Relaxed structures: Cu2GeS3

Biaxial strain was applied to Cu2GeS3 in the (001) plane. Positive strain is tensile. Indices refer to the conventional cell of the ordered crystal (Cc). The atoms and the rest of the lattice relaxed, so that the only stress is the imposed one.

Cu2GeS3 (Cc), -1% biaxial strain in the (001) plane, relaxed in PBEsol (VASP):
{"group": "Cc", "cell": {"a": 6.32, "b": 11.018, "c": 6.453, "beta": 108.88}, "sites": [["Cu", "4a", 0.3798, 0.2469, 0.6424], ["Cu", "4a", 0.3855, 0.4159, 0.143], ["Ge", "4a", 0.3642, 0.0877, 0.1208], ["S", "4a", 0.0037, 0.2502, 0.51], ["S", "4a", 0.0062, 0.4162, 0.0064], ["S", "4a", 0.4945, 0.415, 0.5123]]}

Cu2GeS3 (Cc), +1% biaxial strain in the (001) plane, relaxed in PBEsol (VASP):
{"group": "Cc", "cell": {"a": 6.448, "b": 11.241, "c": 6.383, "beta": 109.49}, "sites": [["Cu", "4a", 0.378, 0.2474, 0.6376], ["Cu", "4a", 0.3841, 0.416, 0.1378], ["Ge", "4a", 0.3637, 0.0882, 0.1204], ["S", "4a", 0.0038, 0.2509, 0.5133], ["S", "4a", 0.007, 0.4168, 0.0106], ["S", "4a", 0.4974, 0.4149, 0.5152]]}

Cu2GeS3 (Cc), +2% biaxial strain in the (001) plane, relaxed in PBEsol (VASP):
{"group": "Cc", "cell": {"a": 6.512, "b": 11.352, "c": 6.351, "beta": 109.81}, "sites": [["Cu", "4a", 0.3776, 0.2477, 0.6359], ["Cu", "4a", 0.3834, 0.416, 0.1359], ["Ge", "4a", 0.3633, 0.0885, 0.1197], ["S", "4a", 0.0041, 0.2513, 0.515], ["S", "4a", 0.0072, 0.4168, 0.0118], ["S", "4a", 0.4985, 0.415, 0.5167]]}

Cu2GeS3 (Cc), +2% biaxial strain in the (001) plane, other dimensions held, relaxed in PBEsol (VASP):
{"group": "Cc", "cell": {"a": 6.512, "b": 11.352, "c": 6.43, "beta": 109.55}, "sites": [["Cu", "4a", 0.3773, 0.2481, 0.6374], ["Cu", "4a", 0.3846, 0.4161, 0.1375], ["Ge", "4a", 0.3639, 0.0883, 0.1206], ["S", "4a", 0.0032, 0.2513, 0.5133], ["S", "4a", 0.0066, 0.4166, 0.0109], ["S", "4a", 0.4983, 0.415, 0.5152]]}
